Relaxed structures: Ga4TeSe2S

In Ga4TeSe2S, one Ga atom in 16 (site 1 of 4) was replaced by Ge, Hg or Pb. All runs used one cell of 32 atoms, in which the atoms and the lattice relaxed.

Ge substituting for Ga (site 1 of 4) in Ga4TeSe2S (P3m1), 1 in 16, relaxed in PBE+D3(BJ) (GPAW):
{"group": "P3m1", "cell": {"a": 7.666, "c": 15.878}, "sites": [["Ga", "1a", 0, 0, 0.9276], ["Ga", "1b", "1/3", "2/3", 0.4101], ["Ga", "1b", "1/3", "2/3", 0.5646], ["Ga", "3d", 0.0016, 0.5008, 0.0817], ["Ga", "3d", 0.3325, 0.1662, 0.4109], ["Ga", "3d", 0.3328, 0.1664, 0.5651], ["Ga", "3d", 0.5001, 0.0002, 0.9273], ["Ge", "1a", 0, 0, 0.0906], ["S", "1c", "2/3", "1/3", 0.3494], ["S", "3d", 0.1666, 0.3332, 0.348], ["Se", "1b", "1/3", "2/3", 0.1558], ["Se", "1b", "1/3", "2/3", 0.8546], ["Se", "3d", 0.335, 0.1675, 0.8541], ["Se", "3d", 0.3466, 0.1733, 0.1581], ["Te", "1c", "2/3", "1/3", 0.6526], ["Te", "3d", 0.1669, 0.3338, 0.653]]}

Hg substituting for Ga (site 1 of 4) in Ga4TeSe2S (P3m1), 1 in 16, relaxed in PBE+D3(BJ) (GPAW):
{"group": "P3m1", "cell": {"a": 7.695, "c": 15.662}, "sites": [["Ga", "1a", 0, 0, 0.9139], ["Ga", "1b", "1/3", "2/3", 0.409], ["Ga", "1b", "1/3", "2/3", 0.5658], ["Ga", "3d", 0.3321, 0.1661, 0.5658], ["Ga", "3d", 0.3327, 0.1664, 0.4092], ["Ga", "3d", 0.5022, 0.0044, 0.9305], ["Ga", "3d", 0.5058, 0.0116, 0.089], ["Hg", "1a", 0, 0, 0.0724], ["S", "1c", "2/3", "1/3", 0.3484], ["S", "3d", 0.1668, 0.3336, 0.347], ["Se", "1b", "1/3", "2/3", 0.1519], ["Se", "1b", "1/3", "2/3", 0.8596], ["Se", "3d", 0.3415, 0.1707, 0.1621], ["Se", "3d", 0.3419, 0.1709, 0.8497], ["Te", "1c", "2/3", "1/3", 0.6536], ["Te", "3d", 0.1669, 0.3337, 0.6551]]}

Pb substituting for Ga (site 1 of 4) in Ga4TeSe2S (P3m1), 1 in 16, relaxed in PBE+D3(BJ) (GPAW):
{"group": "P3m1", "cell": {"a": 7.712, "c": 15.991}, "sites": [["Ga", "1a", 0, 0, 0.9067], ["Ga", "1b", "1/3", "2/3", 0.411], ["Ga", "1b", "1/3", "2/3", 0.565], ["Ga", "3d", 0.3302, 0.1651, 0.5653], ["Ga", "3d", 0.3304, 0.1652, 0.4122], ["Ga", "3d", 0.5019, 0.0038, 0.9291], ["Ga", "3d", 0.5031, 0.0062, 0.0841], ["Pb", "1a", 0, 0, 0.0815], ["S", "1c", "2/3", "1/3", 0.3544], ["S", "3d", 0.1667, 0.3334, 0.3497], ["Se", "1b", "1/3", "2/3", 0.1516], ["Se", "1b", "1/3", "2/3", 0.8601], ["Se", "3d", 0.3491, 0.1746, 0.8494], ["Se", "3d", 0.3603, 0.1802, 0.1644], ["Te", "1c", "2/3", "1/3", 0.649], ["Te", "3d", 0.1671, 0.3343, 0.6527]]}
